Trigonal Ba3Mo2O9 from first principles

This crystal was modelled from Ba3W2O9 (R-3m) by replacing W by Mo.

We optimised the atoms and lattice with plane-wave HSE06 in VASP, keeping the symmetry. For comparison we relaxed it with r2SCAN (VASP) and the machine-learned potential PET-OMat-S.

Computing times, on virtual CPUs of a shared Intel Xeon server
Method | k-points | One run
HSE06 (VASP) | 2×2×2 | 4.9 min on 6 CPUs
r2SCAN (VASP) | 5×5×5 | 5.2 min on 2 CPUs
G0W0@r2SCAN (VASP) | 3×3×3 | 57 min on 16 CPUs
evGW@r2SCAN (VASP) | 3×3×3 | 36 min on 16 CPUs
PET-OMat-S | n/a | under 1 s on 1 CPU
One run is the wall time to compute the 14-atom cell from scratch, at fixed geometry with those k-points, plus any analysis of its bands, orbitals and charges, which differs between methods. Semilocal runs correct the energies, forces and stresses of HSE06 (VASP) for a coarse k-mesh, and a single run's time leaves them out.

The HSE06 k-mesh is coarse, which can put its gap about 0.1 eV off.

The crystal is trigonal (R-3m). Its primitive cell in fractional coordinates:
a, b, c = 5.725, 5.725, 7.682 Å; α, β, γ = 90°, 111.88°, 120°
O 0.5 0 0
O 0 0.5 0
O 0.5 0.5 0
O 0.9678 0.7199 0.6877
O 0.0322 0.2801 0.3123
O 0.9678 0.2479 0.6877
O 0.0322 0.7521 0.3123
O 0.4398 0.7199 0.6877
O 0.5602 0.2801 0.3123
Ba 0 0 0
Ba 0.432 0.216 0.648
Ba 0.568 0.784 0.352
Mo 0.7908 0.3954 0.1863
Mo 0.2092 0.6046 0.8137

Mo has 6 O at 1.79 to 2.10 Å.

Property | HSE06 | r2SCAN | PET-OMat-S
Band gap (eV) | 3.46 | 2.41 | n/a
Formation energy (eV/atom) | −2.603 | −2.826 | n/a
Volume per atom (Å³) | 14.06 | 14.13 | 14.69
Bulk modulus (GPa) | 96 | 104 | 86
Harmonic-mean electron mass (m_e) | n/a | 1.076 | n/a
Shear modulus (GPa) | 53 | 58 | 47

In HSE06 the gap is direct; the valence edge is mainly O p; the conduction edge is mainly Mo d. evGW@r2SCAN tends to overestimate gaps. The self-consistent evGW@r2SCAN in the program VASP gives a band gap of 4.20 eV.

At 0 K, PBEsol in the program VASP finds it unstable, with imaginary vibration at the zone centre (down to 147i cm⁻¹).